Crystal record: LiFeCl4 (I-4)

The starting structure is a calculated one from the Alexandria database (agm003747688).

Structure relaxed by r2SCAN in our DFT code. Also run on that structure: PBEsol+SOC (VASP). Relaxed separately: the hybrid HSE06 (our DFT code) and PBEsol (our DFT code).

Computing times, on virtual CPUs of a shared AMD EPYC server
Method | k-points | One run
r2SCAN (our DFT code) | 6×6×6 | 82 s on 1 CPU
PBEsol (our DFT code) | 6×6×6 | 49 s on 1 CPU
PBEsol+SOC (VASP) | 6×6×6 | not given
LAK (VASP) | 6×6×6 | not given
HSE06 (our DFT code) | 4×4×4 | 67 s on 2 CPUs
HISS (our DFT code) | 3×3×3 | 76 s on 1 CPU
One run is the wall time to compute the 6-atom cell from scratch, at fixed geometry with those k-points, plus any analysis of its bands, orbitals and charges, which differs between methods. Semilocal runs correct the energies, forces and stresses of HSE06 (our DFT code) and HISS (our DFT code) for a coarse k-mesh, and a single run's time leaves them out.

Bulk LiFeCl4 was computed with parallel spins. At its relaxed geometry under PBEsol, the lower of two antiparallel starts ends within 15 meV per magnetic atom, so the true order is left open.

Tetragonal, I-4 (No. 82), with a = 5.568 Å, c = 10.385 Å
Li 2a (0, 0, 0)
Cl 8g (0.271, 0.231, 0.3714)
Fe 2d (1/2, 0, 1/4)

Li has 4 Cl at 2.38 Å; Fe has 4 Cl at 2.21 Å.

At 0 K, r2SCAN finds no imaginary vibration at the zone centre.

Property | r2SCAN | HSE06 | PBEsol | PBEsol+SOC
Band gap (eV) | 2.11 | 3.73 | 1.21 | 1.18
Formation energy (eV/atom) | −1.427 | −1.420 | −1.136 | n/a
Spin moment per atom (μB) | 0.83 | 0.83 | 0.83 | 0.83
Volume per atom (Å³) | 26.83 | 30.58 | 27.00 | n/a
Bulk modulus (GPa) | n/a | n/a | 4 | n/a
Harmonic-mean electron mass (m_e) | 6.230 | n/a | 4.933 | n/a
Harmonic-mean hole mass (m_e) | 1.83 | n/a | 2.24 | n/a
Shear modulus (GPa) | n/a | n/a | 3 | n/a
Debye temperature from elasticity (K) | n/a | n/a | 123 | n/a
Highest TO phonon at Γ (cm⁻¹) | 371 | 375 | 369 | n/a

In r2SCAN the valence edge is mainly Cl p; the conduction edge is mainly Fe d. PBEsol+DMFT in the program w2dynamics has no result, as it moved more charge than its fixed density allows.